Relaxed structures: Pt3In

In Pt3In, one Pt atom in 24 was replaced by Ni or Au. All runs used one cell of 32 atoms, in which the atoms and the lattice relaxed.

Ni substituting for Pt in Pt3In (Pm-3m), 1 in 24, relaxed in r2SCAN:
{"group": "P4/mmm", "cell": {"a": 8.013, "c": 8.0}, "sites": [["In", "4j", 0.2486, 0.2486, 0], ["In", "4k", 0.2489, 0.2489, 0.5], ["Ni", "1a", 0, 0, 0], ["Pt", "1b", 0, 0, 0.5], ["Pt", "1c", 0.5, 0.5, 0], ["Pt", "1d", 0.5, 0.5, 0.5], ["Pt", "2e", 0, 0.5, 0.5], ["Pt", "2f", 0, 0.5, 0], ["Pt", "8s", 0, 0.2466, 0.2449], ["Pt", "8t", 0.2494, 0.5, 0.2505]]}

Ni substituting for Pt in Pt3In (Pm-3m), 1 in 24, relaxed in PBEsol:
{"group": "P4/mmm", "cell": {"a": 7.968, "c": 7.963}, "sites": [["In", "4j", 0.2478, 0.2478, 0], ["In", "4k", 0.2494, 0.2494, 0.5], ["Ni", "1a", 0, 0, 0], ["Pt", "1b", 0, 0, 0.5], ["Pt", "1c", 0.5, 0.5, 0], ["Pt", "1d", 0.5, 0.5, 0.5], ["Pt", "2e", 0, 0.5, 0.5], ["Pt", "2f", 0, 0.5, 0], ["Pt", "8s", 0, 0.247, 0.2461], ["Pt", "8t", 0.2495, 0.5, 0.2498]]}

Au substituting for Pt in Pt3In (Pm-3m), 1 in 24, relaxed in r2SCAN:
{"group": "P4/mmm", "cell": {"a": 8.049, "c": 8.026}, "sites": [["Au", "1a", 0, 0, 0], ["In", "4j", 0.2527, 0.2527, 0], ["In", "4k", 0.25, 0.25, 0.5], ["Pt", "1b", 0, 0, 0.5], ["Pt", "1c", 0.5, 0.5, 0], ["Pt", "1d", 0.5, 0.5, 0.5], ["Pt", "2e", 0, 0.5, 0.5], ["Pt", "2f", 0, 0.5, 0], ["Pt", "8s", 0, 0.2508, 0.251], ["Pt", "8t", 0.25, 0.5, 0.2508]]}

Au substituting for Pt in Pt3In (Pm-3m), 1 in 24, relaxed in PBEsol:
{"group": "P4/mmm", "cell": {"a": 8.005, "c": 7.983}, "sites": [["Au", "1a", 0, 0, 0], ["In", "4j", 0.2524, 0.2524, 0], ["In", "4k", 0.2501, 0.2501, 0.5], ["Pt", "1b", 0, 0, 0.5], ["Pt", "1c", 0.5, 0.5, 0], ["Pt", "1d", 0.5, 0.5, 0.5], ["Pt", "2e", 0, 0.5, 0.5], ["Pt", "2f", 0, 0.5, 0], ["Pt", "8s", 0, 0.2508, 0.2511], ["Pt", "8t", 0.2501, 0.5, 0.2506]]}
